Computed properties of CaHfPt2Al (I-4m2)

CaHfPt2Al was derived from CaScPt2Al (I-4m2) by replacing Sc by Hf.

The geometry is from r2SCAN (our DFT code, 500 eV cutoff) under symmetry constraints. Values from PBEsol (our DFT code) follow a separate relaxation.

Computing times, on virtual CPUs of a shared AMD EPYC server
Method | k-points | One run
r2SCAN (our DFT code) | 10×10×10 | 74 s on 1 CPU
PBEsol (our DFT code) | 10×10×10 | 42 s on 1 CPU
mBEEF (VASP) | 10×10×10 | not given
r2SCAN+SOC (VASP) | 10×10×10 | not given
HSE06 (our DFT code) | 8×8×8 | 82 s on 6 CPUs
One run is the wall time to compute the 5-atom cell from scratch, at fixed geometry with those k-points, plus any analysis of its bands, orbitals and charges, which differs between methods.

The plasma energy is the unscreened one, from the bands' slopes on the Fermi surface, which was sampled on a fine grid of its own, and not on the k-mesh. It is not the plasmon's energy, which is shifted by transitions between bands. Among metals that have been measured, Drude fits to optical data mostly come within 10% of such values for simple and noble metals. They are up to about 40% lower for transition metals and their compounds, and lower still for strongly correlated ones. The mean over directions is a root mean square. Spin-orbit coupling can matter with Hf and Pt: in tests on metals with 5d elements, it lowered the plasma energy by 5% typically and 17% at most. The resistivity is only the part that phonons cause in a perfect, ordered crystal, by the Boltzmann equation with harmonic phonons and no thermal expansion. In tests, half of 74 compounds measured 1.1 to 2 times r2SCAN's value, or 1.2 to 2.1 times PBEsol's, in part from their defects. A quarter measured more, carbides often several times as much, and a few about a third less than was computed. Spin-orbit coupling is left out, and can matter with Hf or Pt: in tests with Ta, W, Re, Ir and Pt, leaving it out put the resistivity 4 to 36% low. The mean over directions is the inverse of the mean conductivity, and is near a polycrystal's value.

data_CaHfPt2Al
_symmetry_space_group_name_H-M 'I-4m2'
_symmetry_Int_Tables_number 119
_cell_length_a 4.215
_cell_length_b 4.215
_cell_length_c 11.616
_cell_angle_alpha 90
_cell_angle_beta 90
_cell_angle_gamma 90
loop_
_atom_site_label
_atom_site_fract_x
_atom_site_fract_y
_atom_site_fract_z
Al1 0.5 0 0.25
Ca1 0 0 0
Hf1 0 0.5 0.25
Pt1 0 0 0.3851

Method | Formation energy (eV/atom) | Volume per atom (Å³) | Resistivity from phonons at 300 K (mean over directions), in μΩ cm | Drude plasma energy (mean over directions), in eV
r2SCAN | −1.034 | 20.63 | 39.3 | 4.02
PBEsol | −0.921 | 20.28 | 40.5 | 3.91

It has no band gap in r2SCAN. It has none in HSE06 either.

At 0 K, r2SCAN finds no imaginary vibration in a supercell of 135 atoms.